Cubic Ag6PO5Br from first principles

Ag6PO5Br was modelled from Li6PO5Br (F-43m) by replacing Li by Ag.

Structure relaxed by PBEsol in the program VASP. Relaxed separately: the machine-learned potential MACE-MPA-0, r2SCAN (VASP) and LDA (Quantum ESPRESSO).

Computing times, on virtual CPUs of a shared Intel Xeon server
Method | k-points | One run
PBEsol (VASP) | 6×6×6 | not given
LDA (Quantum ESPRESSO) | 6×6×6 | 2.1 min on 8 CPUs
r2SCAN (VASP) | 6×6×6 | not given
MACE-MPA-0 | n/a | under 1 s on 1 CPU
One run is the wall time to compute the 13-atom cell from scratch, at fixed geometry with those k-points, plus any analysis of its bands, orbitals and charges, which differs between methods.

A machine-learned potential finds that this structure, once disturbed, distorts and gains at least 21 meV per atom. The formation energy's elemental references include the Br2 molecule and orthorhombic P. The density of states is a broadened average over interpolated bands, and can be 20% or more from the value at the Fermi level itself.

data_Ag6PO5Br
_symmetry_space_group_name_H-M 'F-43m'
_symmetry_Int_Tables_number 216
_cell_length_a 9.392
_cell_length_b 9.392
_cell_length_c 9.392
_cell_angle_alpha 90
_cell_angle_beta 90
_cell_angle_gamma 90
loop_
_atom_site_label
_atom_site_fract_x
_atom_site_fract_y
_atom_site_fract_z
Ag1 0 0 0.2399
O1 0 0 0
O2 0.1544 0.1544 0.6544
P1 0.25 0.25 0.75
Br1 0.25 0.25 0.25

Property | PBEsol | MACE-MPA-0 | r2SCAN | LDA
Formation energy (eV/atom) | −0.655 | −0.771 | −0.819 | n/a
Volume per atom (Å³) | 15.93 | 17.06 | 16.41 | 15.26
Density of states within 0.4 eV of E_F (states/eV per atom) | 0.44 | n/a | 0.42 | 0.43
Highest phonon at Γ (cm⁻¹) | 943 | 913 | 972 | n/a

It has no band gap in PBEsol, and the states at the Fermi level are mainly Ag d and O p.

At 0 K, PBEsol finds it unstable, with imaginary vibration at the zone centre (down to 53i cm⁻¹).